Crystal record: Hf6Mn3Ni2Ir (Immm)

Hf6Mn3Ni2Ir was derived from Hf2MnIr (Fm-3m) by replacing 66.7% of the Ir by Ni in an ordered pattern.

r2SCAN: meta-GGA DFT, gave the structure
PBEsol: plane-wave DFT, relaxed for itself
MACE-MPA-0: machine-learned potential, relaxed for itself

Computing times, on virtual CPUs of a shared AMD EPYC server
Method | k-points | One run
r2SCAN | 8×8×8 | 2.7 min on 2 CPUs
PBEsol | 8×8×8 | 87 s on 2 CPUs
MACE-MPA-0 | n/a | under 1 s on 1 CPU
One run is the wall time to compute the 12-atom cell from scratch, at fixed geometry with those k-points, plus any analysis of its bands, orbitals and charges, which differs between methods.

The properties listed below are for a state with no moment on Mn or Ni. The formation energy's elemental references include antiferromagnetic fcc Mn. The density of states is a broadened average over interpolated bands, and can be 20% or more from the value at the Fermi level itself.

The crystal is orthorhombic (Immm). Its primitive cell in fractional coordinates:
a, b, c = 4.486, 6.33, 7.762 Å; α, β, γ = 65.93°, 73.2°, 90°
Mn 0 0 0
Mn 0.334 0.334 0.332
Mn 0.666 0.666 0.668
Hf 0.5 0.2464 0
Hf 0.8319 0.5836 0.3363
Hf 0.1681 0.9199 0.6637
Hf 0.5 0.7536 0
Hf 0.8319 0.0801 0.3363
Hf 0.1681 0.4164 0.6637
Ir 0 0.5 0
Ni 0.3328 0.8328 0.3345
Ni 0.6672 0.1672 0.6655

At 0 K, r2SCAN finds no imaginary vibration at the zone centre. Its r2SCAN energy of mixing from Hf2MnIr and Hf2MnNi in the Fm-3m structure is +9 meV/atom.

Property | r2SCAN | PBEsol | MACE-MPA-0
Formation energy (eV/atom) | −0.324 | −0.395 | −0.417
Volume per atom (Å³) | 15.91 | 15.56 | 16.19
Bulk modulus (GPa) | n/a | 184 | 149
Density of states within 0.4 eV of E_F (states/eV per atom) | 0.64 | 0.69 | n/a
Shear modulus (GPa) | n/a | 73 | 61
Debye temperature from elasticity (K) | n/a | 308 | 284

It has no band gap in r2SCAN, and the states at the Fermi level are mainly Hf d, Ni d and Mn d.